Relaxed structures: TaIr3Al2

Hydrostatic pressure was applied to TaIr3Al2. The atoms and the lattice relaxed at each pressure.

TaIr3Al2 (P4/mmm), relaxed in PBEsol:
{"group": "P4/mmm", "cell": {"a": 2.908, "c": 9.998}, "sites": [["Al", "2g", 0, 0, 0.3443], ["Ir", "1d", 0.5, 0.5, 0.5], ["Ir", "2h", 0.5, 0.5, 0.1893], ["Ta", "1a", 0, 0, 0]]}

TaIr3Al2 (P4/mmm), relaxed in HSE12s+SOC:
{"group": "P4/mmm", "cell": {"a": 2.898, "c": 9.982}, "sites": [["Al", "2g", 0, 0, 0.3439], ["Ir", "1d", 0.5, 0.5, 0.5], ["Ir", "2h", 0.5, 0.5, 0.1926], ["Ta", "1a", 0, 0, 0]]}

TaIr3Al2 (P4/mmm), relaxed in HSE06:
{"group": "P4/mmm", "cell": {"a": 2.904, "c": 10.01}, "sites": [["Al", "2g", 0, 0, 0.3439], ["Ir", "1d", 0.5, 0.5, 0.5], ["Ir", "2h", 0.5, 0.5, 0.192], ["Ta", "1a", 0, 0, 0]]}

TaIr3Al2 (P4/mmm), at 5 GPa, relaxed in r2SCAN:
{"group": "P4/mmm", "cell": {"a": 2.9, "c": 9.946}, "sites": [["Al", "2g", 0, 0, 0.3446], ["Ir", "1d", 0.5, 0.5, 0.5], ["Ir", "2h", 0.5, 0.5, 0.1907], ["Ta", "1a", 0, 0, 0]]}

TaIr3Al2 (P4/mmm), at 5 GPa, relaxed in PBEsol:
{"group": "P4/mmm", "cell": {"a": 2.891, "c": 9.936}, "sites": [["Al", "2g", 0, 0, 0.3443], ["Ir", "1d", 0.5, 0.5, 0.5], ["Ir", "2h", 0.5, 0.5, 0.1897], ["Ta", "1a", 0, 0, 0]]}

TaIr3Al2 (P4/mmm), at 5 GPa, relaxed in HSE12s+SOC:
{"group": "P4/mmm", "cell": {"a": 2.882, "c": 9.921}, "sites": [["Al", "2g", 0, 0, 0.344], ["Ir", "1d", 0.5, 0.5, 0.5], ["Ir", "2h", 0.5, 0.5, 0.1929], ["Ta", "1a", 0, 0, 0]]}

TaIr3Al2 (P4/mmm), at 5 GPa, relaxed in HSE06:
{"group": "P4/mmm", "cell": {"a": 2.888, "c": 9.948}, "sites": [["Al", "2g", 0, 0, 0.344], ["Ir", "1d", 0.5, 0.5, 0.5], ["Ir", "2h", 0.5, 0.5, 0.1923], ["Ta", "1a", 0, 0, 0]]}

TaIr3Al2 (P4/mmm), at 10 GPa, relaxed in r2SCAN:
{"group": "P4/mmm", "cell": {"a": 2.884, "c": 9.89}, "sites": [["Al", "2g", 0, 0, 0.3447], ["Ir", "1d", 0.5, 0.5, 0.5], ["Ir", "2h", 0.5, 0.5, 0.191], ["Ta", "1a", 0, 0, 0]]}

TaIr3Al2 (P4/mmm), at 10 GPa, relaxed in PBEsol:
{"group": "P4/mmm", "cell": {"a": 2.875, "c": 9.878}, "sites": [["Al", "2g", 0, 0, 0.3444], ["Ir", "1d", 0.5, 0.5, 0.5], ["Ir", "2h", 0.5, 0.5, 0.19], ["Ta", "1a", 0, 0, 0]]}

TaIr3Al2 (P4/mmm), at 10 GPa, relaxed in HSE12s+SOC:
{"group": "P4/mmm", "cell": {"a": 2.867, "c": 9.866}, "sites": [["Al", "2g", 0, 0, 0.3441], ["Ir", "1d", 0.5, 0.5, 0.5], ["Ir", "2h", 0.5, 0.5, 0.193], ["Ta", "1a", 0, 0, 0]]}

TaIr3Al2 (P4/mmm), at 10 GPa, relaxed in HSE06:
{"group": "P4/mmm", "cell": {"a": 2.873, "c": 9.891}, "sites": [["Al", "2g", 0, 0, 0.3441], ["Ir", "1d", 0.5, 0.5, 0.5], ["Ir", "2h", 0.5, 0.5, 0.1925], ["Ta", "1a", 0, 0, 0]]}

TaIr3Al2 (P4/mmm), at 20 GPa, relaxed in r2SCAN:
{"group": "P4/mmm", "cell": {"a": 2.856, "c": 9.79}, "sites": [["Al", "2g", 0, 0, 0.3448], ["Ir", "1d", 0.5, 0.5, 0.5], ["Ir", "2h", 0.5, 0.5, 0.1915], ["Ta", "1a", 0, 0, 0]]}

TaIr3Al2 (P4/mmm), at 20 GPa, relaxed in PBEsol:
{"group": "P4/mmm", "cell": {"a": 2.847, "c": 9.776}, "sites": [["Al", "2g", 0, 0, 0.3445], ["Ir", "1d", 0.5, 0.5, 0.5], ["Ir", "2h", 0.5, 0.5, 0.1906], ["Ta", "1a", 0, 0, 0]]}

TaIr3Al2 (P4/mmm), at 20 GPa, relaxed in HSE12s+SOC:
{"group": "P4/mmm", "cell": {"a": 2.84, "c": 9.766}, "sites": [["Al", "2g", 0, 0, 0.3443], ["Ir", "1d", 0.5, 0.5, 0.5], ["Ir", "2h", 0.5, 0.5, 0.1934], ["Ta", "1a", 0, 0, 0]]}

TaIr3Al2 (P4/mmm), at 20 GPa, relaxed in HSE06:
{"group": "P4/mmm", "cell": {"a": 2.845, "c": 9.79}, "sites": [["Al", "2g", 0, 0, 0.3443], ["Ir", "1d", 0.5, 0.5, 0.5], ["Ir", "2h", 0.5, 0.5, 0.1928], ["Ta", "1a", 0, 0, 0]]}
